Relaxed structures: BaSr7Zn4S12

In BaSr7Zn4S12, every Sr atom was replaced by Ca or Pb. Each began in the structure of BaSr7Zn4S12, and the atoms and the lattice relaxed within its symmetry.

BaCa7Zn4S12 (Pm), held on the lattice of BaSr7Zn4S12, relaxed in PBE (VASP):
{"group": "Pm", "cell": {"a": 8.576, "b": 4.105, "c": 16.685, "beta": 90.06}, "sites": [["Ba", "1a", 0.7287, 0, 0.9613], ["Ca", "1a", 0.0853, 0, 0.2806], ["Ca", "1a", 0.251, 0, 0.5316], ["Ca", "1a", 0.5787, 0, 0.226], ["Ca", "1b", 0.2528, 0.5, 0.0403], ["Ca", "1b", 0.4145, 0.5, 0.7607], ["Ca", "1b", 0.7702, 0.5, 0.4595], ["Ca", "1b", 0.9185, 0.5, 0.7171], ["S", "1a", 0.0206, 0, 0.1059], ["S", "1a", 0.1756, 0, 0.7227], ["S", "1a", 0.3588, 0, 0.9377], ["S", "1a", 0.5229, 0, 0.4016], ["S", "1a", 0.6638, 0, 0.765], ["S", "1a", 0.8684, 0, 0.5669], ["S", "1b", 0.1368, 0.5, 0.4341], ["S", "1b", 0.3203, 0.5, 0.2317], ["S", "1b", 0.479, 0.5, 0.5937], ["S", "1b", 0.6234, 0.5, 0.0912], ["S", "1b", 0.8337, 0.5, 0.2815], ["S", "1b", 0.9865, 0.5, 0.8908], ["Zn", "1a", 0.13, 0, 0.8636], ["Zn", "1a", 0.6237, 0, 0.6252], ["Zn", "1b", 0.3794, 0.5, 0.3694], ["Zn", "1b", 0.8776, 0.5, 0.1419]]}
